Relaxed structures: Sn5Ge3

A uniaxial stress strained Sn5Ge3 along [010]. Positive strain is tensile. Indices refer to the conventional cell of the ordered crystal (Cm). On the hexagonal axes of the simpler crystal in which Sn and Ge aren't told apart, [010] is of the type <11-20>. The atoms and the rest of the lattice relaxed, so that the only stress is the imposed one.

Sn5Ge3 (Cm), relaxed in r2SCAN (VASP):
{"group": "Cm", "cell": {"a": 16.298, "b": 4.403, "c": 7.63, "beta": 117.38}, "sites": [["Ge", "2a", 0.0309, 0.5, 0.1957], ["Ge", "2a", 0.2075, 0.5, 0.3616], ["Ge", "2a", 0.2805, 0.5, 0.1311], ["Sn", "2a", 0.031, 0, 0.7051], ["Sn", "2a", 0.2229, 0, 0.9088], ["Sn", "2a", 0.2666, 0, 0.589], ["Sn", "2a", 0.4606, 0, 0.8069], ["Sn", "2a", 0.4678, 0.5, 0.2971]]}

Sn5Ge3 (Cm), relaxed in PBEsol (GPAW):
{"group": "Cm", "cell": {"a": 16.201, "b": 4.387, "c": 7.594, "beta": 117.4}, "sites": [["Ge", "2a", 0.2187, 0, 0.8683], ["Ge", "2a", 0.2925, 0, 0.639], ["Ge", "2a", 0.4695, 0, 0.8051], ["Sn", "2a", 0.0313, 0, 0.7015], ["Sn", "2a", 0.0405, 0.5, 0.1945], ["Sn", "2a", 0.2346, 0.5, 0.4124], ["Sn", "2a", 0.2764, 0.5, 0.0903], ["Sn", "2a", 0.4688, 0.5, 0.2936]]}

Sn5Ge3 (Cm), +1% uniaxial strain along [010], relaxed in r2SCAN (VASP):
{"group": "Cm", "cell": {"a": 16.268, "b": 4.447, "c": 7.605, "beta": 117.32}, "sites": [["Ge", "2a", 0.0307, 0.5, 0.1962], ["Ge", "2a", 0.2076, 0.5, 0.3623], ["Ge", "2a", 0.2804, 0.5, 0.1303], ["Sn", "2a", 0.0308, 0, 0.706], ["Sn", "2a", 0.2232, 0, 0.9098], ["Sn", "2a", 0.2664, 0, 0.588], ["Sn", "2a", 0.4608, 0, 0.8061], ["Sn", "2a", 0.468, 0.5, 0.2967]]}

Sn5Ge3 (Cm), +1% uniaxial strain along [010], relaxed in PBEsol (GPAW):
{"group": "Cm", "cell": {"a": 16.168, "b": 4.431, "c": 7.565, "beta": 117.31}, "sites": [["Ge", "2a", 0.2187, 0, 0.8692], ["Ge", "2a", 0.2925, 0, 0.6384], ["Ge", "2a", 0.4697, 0, 0.8046], ["Sn", "2a", 0.031, 0, 0.7017], ["Sn", "2a", 0.0404, 0.5, 0.1955], ["Sn", "2a", 0.2349, 0.5, 0.4137], ["Sn", "2a", 0.2761, 0.5, 0.0892], ["Sn", "2a", 0.4689, 0.5, 0.2924]]}

Sn5Ge3 (Cm), +2% uniaxial strain along [010], relaxed in r2SCAN (VASP):
{"group": "Cm", "cell": {"a": 16.239, "b": 4.491, "c": 7.58, "beta": 117.26}, "sites": [["Ge", "2a", 0.0306, 0.5, 0.1968], ["Ge", "2a", 0.2077, 0.5, 0.3628], ["Ge", "2a", 0.2803, 0.5, 0.1295], ["Sn", "2a", 0.0306, 0, 0.7071], ["Sn", "2a", 0.2234, 0, 0.9107], ["Sn", "2a", 0.2661, 0, 0.5868], ["Sn", "2a", 0.4609, 0, 0.8053], ["Sn", "2a", 0.4682, 0.5, 0.2964]]}

Sn5Ge3 (Cm), +2% uniaxial strain along [010], relaxed in PBEsol (GPAW):
{"group": "Cm", "cell": {"a": 16.134, "b": 4.475, "c": 7.535, "beta": 117.22}, "sites": [["Ge", "2a", 0.03, 0.5, 0.1959], ["Ge", "2a", 0.2075, 0.5, 0.3621], ["Ge", "2a", 0.2813, 0.5, 0.13], ["Sn", "2a", 0.031, 0, 0.7089], ["Sn", "2a", 0.2242, 0, 0.912], ["Sn", "2a", 0.2648, 0, 0.5848], ["Sn", "2a", 0.4597, 0, 0.8036], ["Sn", "2a", 0.4693, 0.5, 0.2981]]}

Sn5Ge3 (Cm), +3% uniaxial strain along [010], relaxed in r2SCAN (VASP):
{"group": "Cm", "cell": {"a": 16.209, "b": 4.535, "c": 7.556, "beta": 117.2}, "sites": [["Ge", "2a", 0.0304, 0.5, 0.1974], ["Ge", "2a", 0.2078, 0.5, 0.3632], ["Ge", "2a", 0.2803, 0.5, 0.1285], ["Sn", "2a", 0.0304, 0, 0.7083], ["Sn", "2a", 0.2236, 0, 0.9116], ["Sn", "2a", 0.2658, 0, 0.5855], ["Sn", "2a", 0.461, 0, 0.8046], ["Sn", "2a", 0.4685, 0.5, 0.2962]]}

Sn5Ge3 (Cm), +3% uniaxial strain along [010], relaxed in PBEsol (GPAW):
{"group": "Cm", "cell": {"a": 16.098, "b": 4.519, "c": 7.504, "beta": 117.12}, "sites": [["Ge", "2a", 0.0298, 0.5, 0.1965], ["Ge", "2a", 0.2075, 0.5, 0.3626], ["Ge", "2a", 0.2813, 0.5, 0.1291], ["Sn", "2a", 0.0309, 0, 0.7102], ["Sn", "2a", 0.2245, 0, 0.9132], ["Sn", "2a", 0.2645, 0, 0.5833], ["Sn", "2a", 0.4597, 0, 0.8027], ["Sn", "2a", 0.4695, 0.5, 0.2978]]}

Sn5Ge3 (Cm), +3% uniaxial strain along [010], other dimensions held, relaxed in r2SCAN (VASP):
{"group": "Cm", "cell": {"a": 16.298, "b": 4.535, "c": 7.63, "beta": 117.38}, "sites": [["Ge", "2a", 0.0305, 0.5, 0.1969], ["Ge", "2a", 0.2081, 0.5, 0.3634], ["Ge", "2a", 0.28, 0.5, 0.1287], ["Sn", "2a", 0.0301, 0, 0.7068], ["Sn", "2a", 0.2232, 0, 0.9106], ["Sn", "2a", 0.2662, 0, 0.587], ["Sn", "2a", 0.4614, 0, 0.8056], ["Sn", "2a", 0.4683, 0.5, 0.2963]]}

Sn5Ge3 (Cm), +3% uniaxial strain along [010], other dimensions held, relaxed in PBEsol (GPAW):
{"group": "Cm", "cell": {"a": 16.201, "b": 4.519, "c": 7.594, "beta": 117.4}, "sites": [["Ge", "2a", 0.03, 0.5, 0.1964], ["Ge", "2a", 0.208, 0.5, 0.3631], ["Ge", "2a", 0.2806, 0.5, 0.129], ["Sn", "2a", 0.0303, 0, 0.7078], ["Sn", "2a", 0.2239, 0, 0.9115], ["Sn", "2a", 0.2651, 0, 0.5855], ["Sn", "2a", 0.4605, 0, 0.8045], ["Sn", "2a", 0.4691, 0.5, 0.2975]]}
